Mo3ReS6Se2 (P3m1)

The starting structure is that of MoS2 (P6_3/mmc), with 1/4 of the Mo replaced by Re and 1/4 of the S replaced by Se in one ordered arrangement.

GPAW relaxed the cell in PBE+D3(BJ), with GPAW's PBE PAW data sets, plane waves to 500 eV, Gaussian smearing of 0.1 eV, D3(BJ) dispersion.

Computing times, on virtual CPUs of a shared server
Method | k-points | One run
PBE+D3(BJ) (GPAW) | 13×13×2 | 2.5 min on 8 CPUs
r2SCAN+rVV10 (VASP) | 13×13×2 | not given
One run is the wall time to compute the 12-atom cell from scratch, at fixed geometry with those k-points, plus any analysis of its bands, orbitals and charges, which differs between methods.

A machine-learned potential finds that this structure, once disturbed, distorts and gains at least 7 meV per atom. The density of states is a broadened average over interpolated bands, and can be 20% or more from the value at the Fermi level itself. The formation energy's elemental references include the S8 molecule.

The crystal is trigonal (P3m1). Its primitive cell in extended XYZ format, in Å:
12
Lattice="-1.5802 -2.7371 0 3.1605 0 0 0 0 24.4619" pbc="T T T"
S 0 -1.825 7.494
S 1.58 -0.912 4.605
S 1.58 -0.912 1.479
S 0 -1.825 19.92
S 0 -1.825 23.045
S 1.58 -0.912 13.686
Se 0 -1.825 10.816
Se 1.58 -0.912 16.968
Mo 0 -1.825 3.041
Mo 0 -1.825 15.237
Mo 1.58 -0.912 21.482
Re 1.58 -0.912 8.998

Formation energy (eV/atom): PBE+D3(BJ) gives −0.785
Volume per atom (Å³): PBE+D3(BJ) gives 17.63
Density of states within 0.4 eV of E_F (states/eV per atom): PBE+D3(BJ) gives 0.25

It has no band gap in PBE+D3(BJ), and the states at the Fermi level are mainly Re d.